Relaxed structures: TiS2

One point defect at a time was put into TiS2: Ti vacancy; Ti interstitial. The perfect cell has 27 atoms. Its lattice was held, and the atoms relaxed.

A neutral Ti vacancy in TiS2 (P-3m1), 27-atom cell, relaxed in PBE+D3(BJ) (VASP):
{"group": "R-3m", "cell": {"a": 10.07, "c": 16.532}, "sites": [["S", "18h", 0.1049, 0.5524, 0.5808], ["S", "18h", 0.1101, 0.2202, 0.2469], ["S", "18h", 0.111, 0.222, 0.5796], ["Ti", "6c", 0, 0, 0.3334], ["Ti", "18f", 0, 0.3302, 0]]}

A neutral Ti interstitial in TiS2 (P-3m1), 27-atom cell, relaxed in PBE+D3(BJ) (VASP):
{"group": "R-3m", "cell": {"a": 10.07, "c": 16.532}, "sites": [["S", "18h", 0.1073, 0.5536, 0.7464], ["S", "18h", 0.1088, 0.5544, 0.4116], ["S", "18h", 0.1099, 0.555, 0.081], ["Ti", "3a", 0, 0, 0], ["Ti", "3b", 0, 0, 0.5], ["Ti", "6c", 0, 0, 0.1728], ["Ti", "18g", 0, 0.3341, 0.5]]}
